Relaxed structures: Sb2SO6

Biaxial strain was applied to Sb2SO6 in the (010) plane. Positive strain is tensile. Indices refer to the conventional cell of the ordered crystal (C2/c). The atoms and the rest of the lattice relaxed, so that the only stress is the imposed one.

Sb2SO6 (C2/c), -0.75% biaxial strain in the (010) plane, relaxed in r2SCAN (doubtful: two programs disagree under PBEsol):
{"group": "C2/c", "cell": {"a": 13.155, "b": 4.754, "c": 8.796, "beta": 112.14}, "sites": [["O", "8f", 0.0251, 0.2711, 0.397], ["O", "8f", 0.0967, 0.3696, 0.7687], ["O", "8f", 0.2448, 0.0767, 0.3869], ["S", "4e", 0, 0.4613, 0.25], ["Sb", "8f", 0.1735, 0.0637, 0.5541]]}

Sb2SO6 (C2/c), -0.75% biaxial strain in the (010) plane, relaxed in PBEsol (doubtful: two programs disagree under PBEsol):
{"group": "C2/c", "cell": {"a": 13.225, "b": 4.57, "c": 8.397, "beta": 109.23}, "sites": [["O", "8f", 0.0219, 0.2661, 0.402], ["O", "8f", 0.096, 0.3587, 0.7688], ["O", "8f", 0.247, 0.0646, 0.3837], ["S", "4e", 0, 0.4619, 0.25], ["Sb", "8f", 0.1721, 0.0567, 0.5668]]}

Sb2SO6 (C2/c), -1.5% biaxial strain in the (010) plane, relaxed in r2SCAN (doubtful: two programs disagree under PBEsol):
{"group": "C2/c", "cell": {"a": 13.055, "b": 4.794, "c": 8.73, "beta": 112.14}, "sites": [["O", "8f", 0.0243, 0.2744, 0.3978], ["O", "8f", 0.0976, 0.3688, 0.7705], ["O", "8f", 0.2441, 0.0804, 0.3847], ["S", "4e", 0, 0.4628, 0.25], ["Sb", "8f", 0.1734, 0.0636, 0.5548]]}

Sb2SO6 (C2/c), -1.5% biaxial strain in the (010) plane, relaxed in PBEsol (doubtful: two programs disagree under PBEsol):
{"group": "C2/c", "cell": {"a": 13.126, "b": 4.609, "c": 8.333, "beta": 109.23}, "sites": [["O", "8f", 0.021, 0.2686, 0.4027], ["O", "8f", 0.0968, 0.3583, 0.7709], ["O", "8f", 0.2466, 0.0676, 0.382], ["S", "4e", 0, 0.4628, 0.25], ["Sb", "8f", 0.1722, 0.0565, 0.5683]]}

Sb2SO6 (C2/c), -2.25% biaxial strain in the (010) plane, relaxed in r2SCAN (doubtful: two programs disagree under PBEsol):
{"group": "C2/c", "cell": {"a": 12.956, "b": 4.835, "c": 8.663, "beta": 112.14}, "sites": [["O", "8f", 0.0234, 0.2775, 0.3985], ["O", "8f", 0.0985, 0.3681, 0.7722], ["O", "8f", 0.2435, 0.0839, 0.3827], ["S", "4e", 0, 0.4641, 0.25], ["Sb", "8f", 0.1734, 0.0635, 0.5556]]}

Sb2SO6 (C2/c), -2.25% biaxial strain in the (010) plane, relaxed in PBEsol (doubtful: two programs disagree under PBEsol):
{"group": "C2/c", "cell": {"a": 13.026, "b": 4.652, "c": 8.27, "beta": 109.23}, "sites": [["O", "8f", 0.02, 0.2713, 0.4034], ["O", "8f", 0.0976, 0.358, 0.773], ["O", "8f", 0.2463, 0.0707, 0.3804], ["S", "4e", 0, 0.4638, 0.25], ["Sb", "8f", 0.1723, 0.0566, 0.5699]]}

Sb2SO6 (C2/c), -2.25% biaxial strain in the (010) plane, other dimensions held, relaxed in r2SCAN (doubtful: two programs disagree under PBEsol):
{"group": "C2/c", "cell": {"a": 12.956, "b": 4.716, "c": 8.663, "beta": 112.14}, "sites": [["O", "8f", 0.0233, 0.2714, 0.3985], ["O", "8f", 0.0984, 0.3661, 0.7722], ["O", "8f", 0.2446, 0.0789, 0.3838], ["S", "4e", 0, 0.4617, 0.25], ["Sb", "8f", 0.1743, 0.0562, 0.557]]}

Sb2SO6 (C2/c), -2.25% biaxial strain in the (010) plane, other dimensions held, relaxed in PBEsol (doubtful: two programs disagree under PBEsol):
{"group": "C2/c", "cell": {"a": 13.026, "b": 4.533, "c": 8.27, "beta": 109.23}, "sites": [["O", "8f", 0.0196, 0.2653, 0.4034], ["O", "8f", 0.0977, 0.3556, 0.7734], ["O", "8f", 0.2475, 0.0658, 0.3813], ["S", "4e", 0, 0.4617, 0.25], ["Sb", "8f", 0.1728, 0.0477, 0.5708]]}
